Crystal record: Ge3SSeTe (Imm2)

Ge3SSeTe was built from Pb3SSeTe (Imm2; itself made from PbS by substitution) by replacing Pb by Ge.

PBE: plane-wave DFT (GPAW), gave the structure
PET-OMat-S: machine-learned potential, relaxed for itself
PBEsol: plane-wave DFT (VASP), relaxed for itself

Computing times, on virtual CPUs of a shared server
Method | k-points | One run
PBE (GPAW) | 9×9×9 | 4.5 min on 2 CPUs
PBEsol (VASP) | 9×9×9 | not given
PET-OMat-S | n/a | under 1 s on 1 CPU
One run is the wall time to compute the 6-atom cell from scratch, at fixed geometry with those k-points, plus any analysis of its bands, orbitals and charges, which differs between methods.

A machine-learned potential finds that this structure, once disturbed, distorts and gains at least 22 meV per atom. Spin-orbit coupling is left out of the properties listed below, though the crystal holds Te. The formation energy's elemental references include the S8 molecule.

{"space_group": "Imm2 (No. 44)", "abc_angstrom": [3.972, 5.761, 12.675], "angles": [90, 90, 90], "sites": [["S", "2b", 0, 0.5, 0.318], ["Se", "2b", 0.5, 0, 0.4875], ["Te", "2b", 0.5, 0, 0.1529], ["Ge", "2a", 0, 0, 0.9987], ["Ge", "2a", 0, 0, 0.6923], ["Ge", "2a", 0, 0, 0.3506]]}

Ge has 2 S at 2.55 to 3.03, 2 Se at 2.64 to 3.27 and 2 Te at 2.79 to 3.20 Å.

Band gap (eV): PBE gives 0.02
Formation energy (eV/atom): PBE gives −0.153, PET-OMat-S gives −0.147, PBEsol gives −0.178
Volume per atom (Å³): PBE gives 24.17, PET-OMat-S gives 24.52, PBEsol gives 22.55

The PBE gap is so narrow that the bands may be crossed or inverted.

At 0 K, PET-OMat-S finds it unstable, with imaginary vibration at the zone centre (down to 100i cm⁻¹).